Relaxed structures: BaSrMo2O8

Biaxial strain was applied to BaSrMo2O8 in the (100) plane. Positive strain is tensile. Indices refer to the conventional cell of the ordered crystal (Pm). The atoms and the rest of the lattice relaxed, so that the only stress is the imposed one.

BaSrMo2O8 (Pm), relaxed in N12 (VASP):
{"group": "Pm", "cell": {"a": 4.496, "b": 5.853, "c": 7.48, "beta": 94.08}, "sites": [["Ba", "1b", 0.8175, 0.5, 0.6692], ["Mo", "1a", 0.3996, 0, 0.79], ["Mo", "1b", 0.5986, 0.5, 0.2135], ["O", "1a", 0.3105, 0, 0.0139], ["O", "1a", 0.7852, 0, 0.7844], ["O", "1b", 0.2144, 0.5, 0.2285], ["O", "1b", 0.6699, 0.5, 0.9885], ["O", "2c", 0.2904, 0.2406, 0.6556], ["O", "2c", 0.7182, 0.2515, 0.3369], ["Sr", "1a", 0.187, 0, 0.3272]]}

BaSrMo2O8 (Pm), relaxed in r2SCAN+SOC (our DFT code):
{"group": "Pm", "cell": {"a": 4.566, "b": 5.815, "c": 7.436, "beta": 96.22}, "sites": [["Ba", "1b", 0.8317, 0.5, 0.6732], ["Mo", "1a", 0.417, 0, 0.7914], ["Mo", "1b", 0.5801, 0.5, 0.2118], ["O", "1a", 0.3302, 0, 0.0167], ["O", "1a", 0.8003, 0, 0.7894], ["O", "1b", 0.1991, 0.5, 0.2262], ["O", "1b", 0.6404, 0.5, 0.9833], ["O", "2c", 0.301, 0.2403, 0.6516], ["O", "2c", 0.7088, 0.2509, 0.3386], ["Sr", "1a", 0.1814, 0, 0.3278]]}

BaSrMo2O8 (Pm), relaxed in LDA (SIESTA):
{"group": "Pm", "cell": {"a": 4.346, "b": 5.758, "c": 7.286, "beta": 98.89}, "sites": [["Ba", "1b", 0.8447, 0.5, 0.6791], ["Mo", "1a", 0.4333, 0, 0.7941], ["Mo", "1b", 0.5623, 0.5, 0.2089], ["O", "1a", 0.3658, 0, 0.0274], ["O", "1a", 0.8401, 0, 0.794], ["O", "1b", 0.1585, 0.5, 0.219], ["O", "1b", 0.5998, 0.5, 0.9716], ["O", "2c", 0.3129, 0.2406, 0.6443], ["O", "2c", 0.6967, 0.2491, 0.3445], ["Sr", "1a", 0.1764, 0, 0.3283]]}

BaSrMo2O8 (Pm), -1.6% biaxial strain in the (100) plane, relaxed in HSE06 (our DFT code):
{"group": "Pm", "cell": {"a": 4.707, "b": 5.762, "c": 7.376, "beta": 95.41}, "sites": [["Ba", "1b", 0.8345, 0.5, 0.6734], ["Mo", "1a", 0.4121, 0, 0.7895], ["Mo", "1b", 0.586, 0.5, 0.2136], ["O", "1a", 0.3176, 0, 0.0133], ["O", "1a", 0.7806, 0, 0.7876], ["O", "1b", 0.2197, 0.5, 0.2296], ["O", "1b", 0.6534, 0.5, 0.9861], ["O", "2c", 0.2959, 0.2407, 0.6524], ["O", "2c", 0.7164, 0.2524, 0.3384], ["Sr", "1a", 0.1712, 0, 0.3252]]}

BaSrMo2O8 (Pm), -1.6% biaxial strain in the (100) plane, relaxed in PBEsol (our DFT code):
{"group": "Pm", "cell": {"a": 4.566, "b": 5.719, "c": 7.325, "beta": 96.26}, "sites": [["Ba", "1b", 0.8341, 0.5, 0.6715], ["Mo", "1a", 0.4205, 0, 0.7917], ["Mo", "1b", 0.5763, 0.5, 0.2114], ["O", "1a", 0.3318, 0, 0.0201], ["O", "1a", 0.8043, 0, 0.7893], ["O", "1b", 0.1948, 0.5, 0.2263], ["O", "1b", 0.6381, 0.5, 0.9794], ["O", "2c", 0.3027, 0.2433, 0.6492], ["O", "2c", 0.7079, 0.2485, 0.3409], ["Sr", "1a", 0.1788, 0, 0.3299]]}

BaSrMo2O8 (Pm), -1.6% biaxial strain in the (100) plane, relaxed in r2SCAN (our DFT code):
{"group": "Pm", "cell": {"a": 4.669, "b": 5.722, "c": 7.321, "beta": 97.26}, "sites": [["Ba", "1b", 0.844, 0.5, 0.6774], ["Mo", "1a", 0.4259, 0, 0.7912], ["Mo", "1b", 0.571, 0.5, 0.2119], ["O", "1a", 0.3355, 0, 0.0178], ["O", "1a", 0.8019, 0, 0.7926], ["O", "1b", 0.1979, 0.5, 0.2255], ["O", "1b", 0.6293, 0.5, 0.98], ["O", "2c", 0.3054, 0.2417, 0.648], ["O", "2c", 0.7069, 0.25, 0.3409], ["Sr", "1a", 0.1698, 0, 0.3258]]}

BaSrMo2O8 (Pm), -1.6% biaxial strain in the (100) plane, relaxed in r2SCAN+SOC (our DFT code):
{"group": "Pm", "cell": {"a": 4.669, "b": 5.722, "c": 7.32, "beta": 97.26}, "sites": [["Ba", "1b", 0.8442, 0.5, 0.6775], ["Mo", "1a", 0.426, 0, 0.7911], ["Mo", "1b", 0.571, 0.5, 0.2119], ["O", "1a", 0.3355, 0, 0.0178], ["O", "1a", 0.8019, 0, 0.7926], ["O", "1b", 0.198, 0.5, 0.2255], ["O", "1b", 0.6292, 0.5, 0.98], ["O", "2c", 0.3054, 0.2417, 0.648], ["O", "2c", 0.7069, 0.25, 0.3409], ["Sr", "1a", 0.1697, 0, 0.3258]]}

BaSrMo2O8 (Pm), -0.8% biaxial strain in the (100) plane, relaxed in HSE06 (our DFT code):
{"group": "Pm", "cell": {"a": 4.65, "b": 5.808, "c": 7.437, "beta": 94.9}, "sites": [["Ba", "1b", 0.8278, 0.5, 0.6719], ["Mo", "1a", 0.4074, 0, 0.7896], ["Mo", "1b", 0.5908, 0.5, 0.2136], ["O", "1a", 0.3144, 0, 0.0126], ["O", "1a", 0.7799, 0, 0.7863], ["O", "1b", 0.2201, 0.5, 0.2292], ["O", "1b", 0.6603, 0.5, 0.9879], ["O", "2c", 0.2936, 0.2402, 0.6542], ["O", "2c", 0.7173, 0.2528, 0.3374], ["Sr", "1a", 0.1774, 0, 0.3257]]}

BaSrMo2O8 (Pm), -0.8% biaxial strain in the (100) plane, relaxed in PBEsol (our DFT code):
{"group": "Pm", "cell": {"a": 4.513, "b": 5.766, "c": 7.385, "beta": 95.79}, "sites": [["Ba", "1b", 0.8279, 0.5, 0.6699], ["Mo", "1a", 0.4154, 0, 0.7918], ["Mo", "1b", 0.5815, 0.5, 0.2115], ["O", "1a", 0.3287, 0, 0.0193], ["O", "1a", 0.8034, 0, 0.7881], ["O", "1b", 0.1956, 0.5, 0.2261], ["O", "1b", 0.6443, 0.5, 0.9812], ["O", "2c", 0.3002, 0.2426, 0.6509], ["O", "2c", 0.7092, 0.2489, 0.3398], ["Sr", "1a", 0.1845, 0, 0.3305]]}

BaSrMo2O8 (Pm), -0.8% biaxial strain in the (100) plane, relaxed in r2SCAN (our DFT code):
{"group": "Pm", "cell": {"a": 4.615, "b": 5.769, "c": 7.38, "beta": 96.7}, "sites": [["Ba", "1b", 0.8375, 0.5, 0.675], ["Mo", "1a", 0.4216, 0, 0.7914], ["Mo", "1b", 0.5755, 0.5, 0.2118], ["O", "1a", 0.3329, 0, 0.0173], ["O", "1a", 0.8012, 0, 0.7908], ["O", "1b", 0.1984, 0.5, 0.226], ["O", "1b", 0.6348, 0.5, 0.9816], ["O", "2c", 0.3033, 0.241, 0.6499], ["O", "2c", 0.7077, 0.2504, 0.3396], ["Sr", "1a", 0.176, 0, 0.3271]]}

BaSrMo2O8 (Pm), -0.8% biaxial strain in the (100) plane, relaxed in r2SCAN+SOC (our DFT code):
{"group": "Pm", "cell": {"a": 4.616, "b": 5.769, "c": 7.378, "beta": 96.71}, "sites": [["Ba", "1b", 0.8378, 0.5, 0.6751], ["Mo", "1a", 0.4216, 0, 0.7913], ["Mo", "1b", 0.5754, 0.5, 0.2118], ["O", "1a", 0.3329, 0, 0.0173], ["O", "1a", 0.8013, 0, 0.7909], ["O", "1b", 0.1984, 0.5, 0.2261], ["O", "1b", 0.6345, 0.5, 0.9816], ["O", "2c", 0.3034, 0.241, 0.6498], ["O", "2c", 0.7078, 0.2504, 0.3397], ["Sr", "1a", 0.1758, 0, 0.327]]}

BaSrMo2O8 (Pm), +0.8% biaxial strain in the (100) plane, relaxed in HSE06 (our DFT code):
{"group": "Pm", "cell": {"a": 4.547, "b": 5.902, "c": 7.557, "beta": 94.01}, "sites": [["Ba", "1b", 0.8152, 0.5, 0.6701], ["Mo", "1a", 0.3972, 0, 0.7899], ["Mo", "1b", 0.6014, 0.5, 0.2135], ["O", "1a", 0.307, 0, 0.0111], ["O", "1a", 0.7774, 0, 0.7848], ["O", "1b", 0.2222, 0.5, 0.2279], ["O", "1b", 0.6745, 0.5, 0.9912], ["O", "2c", 0.2883, 0.2391, 0.6578], ["O", "2c", 0.7201, 0.2536, 0.3354], ["Sr", "1a", 0.1884, 0, 0.3249]]}

BaSrMo2O8 (Pm), +0.8% biaxial strain in the (100) plane, relaxed in PBEsol (our DFT code):
{"group": "Pm", "cell": {"a": 4.419, "b": 5.859, "c": 7.504, "beta": 94.94}, "sites": [["Ba", "1b", 0.8161, 0.5, 0.6679], ["Mo", "1a", 0.4041, 0, 0.7918], ["Mo", "1b", 0.5931, 0.5, 0.2117], ["O", "1a", 0.321, 0, 0.0174], ["O", "1a", 0.8001, 0, 0.7866], ["O", "1b", 0.1987, 0.5, 0.2255], ["O", "1b", 0.6579, 0.5, 0.9848], ["O", "2c", 0.2944, 0.2413, 0.6541], ["O", "2c", 0.7128, 0.2499, 0.3379], ["Sr", "1a", 0.1944, 0, 0.3303]]}

BaSrMo2O8 (Pm), +0.8% biaxial strain in the (100) plane, relaxed in r2SCAN (our DFT code):
{"group": "Pm", "cell": {"a": 4.518, "b": 5.862, "c": 7.498, "beta": 95.73}, "sites": [["Ba", "1b", 0.8254, 0.5, 0.6716], ["Mo", "1a", 0.4118, 0, 0.7915], ["Mo", "1b", 0.5855, 0.5, 0.2119], ["O", "1a", 0.3266, 0, 0.0158], ["O", "1a", 0.7987, 0, 0.7882], ["O", "1b", 0.2006, 0.5, 0.2262], ["O", "1b", 0.6471, 0.5, 0.985], ["O", "2c", 0.2983, 0.2396, 0.6533], ["O", "2c", 0.7105, 0.2514, 0.3375], ["Sr", "1a", 0.1867, 0, 0.328]]}

BaSrMo2O8 (Pm), +0.8% biaxial strain in the (100) plane, relaxed in r2SCAN+SOC (our DFT code):
{"group": "Pm", "cell": {"a": 4.519, "b": 5.862, "c": 7.496, "beta": 95.74}, "sites": [["Ba", "1b", 0.8257, 0.5, 0.6717], ["Mo", "1a", 0.4119, 0, 0.7915], ["Mo", "1b", 0.5854, 0.5, 0.2119], ["O", "1a", 0.3268, 0, 0.0159], ["O", "1a", 0.7987, 0, 0.7882], ["O", "1b", 0.2005, 0.5, 0.2262], ["O", "1b", 0.647, 0.5, 0.985], ["O", "2c", 0.2983, 0.2396, 0.6533], ["O", "2c", 0.7104, 0.2514, 0.3375], ["Sr", "1a", 0.1866, 0, 0.328]]}

BaSrMo2O8 (Pm), +1.6% biaxial strain in the (100) plane, relaxed in HSE06 (our DFT code):
{"group": "Pm", "cell": {"a": 4.5, "b": 5.949, "c": 7.618, "beta": 93.61}, "sites": [["Ba", "1b", 0.8095, 0.5, 0.6699], ["Mo", "1a", 0.3918, 0, 0.7901], ["Mo", "1b", 0.6069, 0.5, 0.2135], ["O", "1a", 0.303, 0, 0.0103], ["O", "1a", 0.7759, 0, 0.7844], ["O", "1b", 0.2237, 0.5, 0.2272], ["O", "1b", 0.6815, 0.5, 0.9929], ["O", "2c", 0.2855, 0.2386, 0.6597], ["O", "2c", 0.7218, 0.254, 0.3344], ["Sr", "1a", 0.193, 0, 0.3238]]}

BaSrMo2O8 (Pm), +1.6% biaxial strain in the (100) plane, relaxed in PBEsol (our DFT code):
{"group": "Pm", "cell": {"a": 4.376, "b": 5.905, "c": 7.563, "beta": 94.54}, "sites": [["Ba", "1b", 0.8105, 0.5, 0.6674], ["Mo", "1a", 0.3981, 0, 0.7918], ["Mo", "1b", 0.5994, 0.5, 0.2118], ["O", "1a", 0.3167, 0, 0.0163], ["O", "1a", 0.7979, 0, 0.7861], ["O", "1b", 0.2009, 0.5, 0.2252], ["O", "1b", 0.6651, 0.5, 0.9866], ["O", "2c", 0.2913, 0.2408, 0.6558], ["O", "2c", 0.715, 0.2504, 0.3369], ["Sr", "1a", 0.1988, 0, 0.3295]]}

BaSrMo2O8 (Pm), +1.6% biaxial strain in the (100) plane, relaxed in r2SCAN (our DFT code):
{"group": "Pm", "cell": {"a": 4.474, "b": 5.909, "c": 7.557, "beta": 95.28}, "sites": [["Ba", "1b", 0.8196, 0.5, 0.6705], ["Mo", "1a", 0.4064, 0, 0.7915], ["Mo", "1b", 0.5911, 0.5, 0.212], ["O", "1a", 0.3228, 0, 0.0149], ["O", "1a", 0.7968, 0, 0.7873], ["O", "1b", 0.2024, 0.5, 0.2261], ["O", "1b", 0.654, 0.5, 0.9868], ["O", "2c", 0.2954, 0.239, 0.655], ["O", "2c", 0.7123, 0.2519, 0.3365], ["Sr", "1a", 0.1914, 0, 0.3278]]}

BaSrMo2O8 (Pm), +1.6% biaxial strain in the (100) plane, relaxed in N12 (VASP):
{"group": "Pm", "cell": {"a": 4.398, "b": 5.946, "c": 7.599, "beta": 93.52}, "sites": [["Ba", "1b", 0.8078, 0.5, 0.6689], ["Mo", "1a", 0.3913, 0, 0.7906], ["Mo", "1b", 0.6073, 0.5, 0.213], ["O", "1a", 0.3056, 0, 0.0124], ["O", "1a", 0.7855, 0, 0.7843], ["O", "1b", 0.2141, 0.5, 0.2267], ["O", "1b", 0.6796, 0.5, 0.9911], ["O", "2c", 0.2867, 0.2396, 0.6593], ["O", "2c", 0.7196, 0.2524, 0.3347], ["Sr", "1a", 0.196, 0, 0.325]]}

BaSrMo2O8 (Pm), +1.6% biaxial strain in the (100) plane, relaxed in r2SCAN+SOC (our DFT code):
{"group": "Pm", "cell": {"a": 4.475, "b": 5.908, "c": 7.555, "beta": 95.29}, "sites": [["Ba", "1b", 0.8198, 0.5, 0.6706], ["Mo", "1a", 0.4065, 0, 0.7915], ["Mo", "1b", 0.591, 0.5, 0.212], ["O", "1a", 0.323, 0, 0.015], ["O", "1a", 0.7969, 0, 0.7873], ["O", "1b", 0.2023, 0.5, 0.226], ["O", "1b", 0.6538, 0.5, 0.9868], ["O", "2c", 0.2955, 0.239, 0.6549], ["O", "2c", 0.7122, 0.2519, 0.3365], ["Sr", "1a", 0.1913, 0, 0.3278]]}

BaSrMo2O8 (Pm), +1.6% biaxial strain in the (100) plane, relaxed in LDA (SIESTA):
{"group": "Pm", "cell": {"a": 4.259, "b": 5.851, "c": 7.398, "beta": 98.07}, "sites": [["Ba", "1b", 0.8338, 0.5, 0.675], ["Mo", "1a", 0.4236, 0, 0.7945], ["Mo", "1b", 0.5724, 0.5, 0.2088], ["O", "1a", 0.3612, 0, 0.0259], ["O", "1a", 0.8384, 0, 0.7921], ["O", "1b", 0.1603, 0.5, 0.2194], ["O", "1b", 0.6094, 0.5, 0.9747], ["O", "2c", 0.3085, 0.2387, 0.6474], ["O", "2c", 0.6994, 0.2506, 0.3422], ["Sr", "1a", 0.1849, 0, 0.3304]]}

BaSrMo2O8 (Pm), +1.6% biaxial strain in the (100) plane, other dimensions held, relaxed in HSE06 (our DFT code):
{"group": "Pm", "cell": {"a": 4.595, "b": 5.949, "c": 7.617, "beta": 94.53}, "sites": [["Ba", "1b", 0.8126, 0.5, 0.6727], ["Mo", "1a", 0.3938, 0, 0.7894], ["Mo", "1b", 0.6055, 0.5, 0.2139], ["O", "1a", 0.3058, 0, 0.0089], ["O", "1a", 0.7701, 0, 0.7852], ["O", "1b", 0.2304, 0.5, 0.227], ["O", "1b", 0.6778, 0.5, 0.9936], ["O", "2c", 0.2837, 0.2383, 0.6593], ["O", "2c", 0.7253, 0.2553, 0.3349], ["Sr", "1a", 0.186, 0, 0.3208]]}

BaSrMo2O8 (Pm), +1.6% biaxial strain in the (100) plane, other dimensions held, relaxed in PBEsol (our DFT code):
{"group": "Pm", "cell": {"a": 4.466, "b": 5.905, "c": 7.563, "beta": 95.45}, "sites": [["Ba", "1b", 0.8127, 0.5, 0.6703], ["Mo", "1a", 0.4009, 0, 0.791], ["Mo", "1b", 0.5969, 0.5, 0.2123], ["O", "1a", 0.3194, 0, 0.0148], ["O", "1a", 0.7925, 0, 0.7867], ["O", "1b", 0.2067, 0.5, 0.2249], ["O", "1b", 0.6615, 0.5, 0.9875], ["O", "2c", 0.2897, 0.2407, 0.6555], ["O", "2c", 0.7175, 0.2513, 0.3374], ["Sr", "1a", 0.1952, 0, 0.3269]]}

BaSrMo2O8 (Pm), +1.6% biaxial strain in the (100) plane, other dimensions held, relaxed in r2SCAN (our DFT code):
{"group": "Pm", "cell": {"a": 4.565, "b": 5.909, "c": 7.558, "beta": 96.26}, "sites": [["Ba", "1b", 0.8222, 0.5, 0.6738], ["Mo", "1a", 0.4082, 0, 0.7908], ["Mo", "1b", 0.5895, 0.5, 0.2124], ["O", "1a", 0.3249, 0, 0.0134], ["O", "1a", 0.7912, 0, 0.7886], ["O", "1b", 0.2085, 0.5, 0.2253], ["O", "1b", 0.6509, 0.5, 0.9876], ["O", "2c", 0.2936, 0.2389, 0.6545], ["O", "2c", 0.7151, 0.2529, 0.3371], ["Sr", "1a", 0.1871, 0, 0.325]]}

BaSrMo2O8 (Pm), +1.6% biaxial strain in the (100) plane, other dimensions held, relaxed in r2SCAN+SOC (our DFT code):
{"group": "Pm", "cell": {"a": 4.566, "b": 5.908, "c": 7.556, "beta": 96.29}, "sites": [["Ba", "1b", 0.8224, 0.5, 0.6739], ["Mo", "1a", 0.4084, 0, 0.7908], ["Mo", "1b", 0.5894, 0.5, 0.2124], ["O", "1a", 0.325, 0, 0.0134], ["O", "1a", 0.7912, 0, 0.7886], ["O", "1b", 0.2085, 0.5, 0.2253], ["O", "1b", 0.6507, 0.5, 0.9876], ["O", "2c", 0.2936, 0.2389, 0.6545], ["O", "2c", 0.7152, 0.2529, 0.3371], ["Sr", "1a", 0.1868, 0, 0.3249]]}
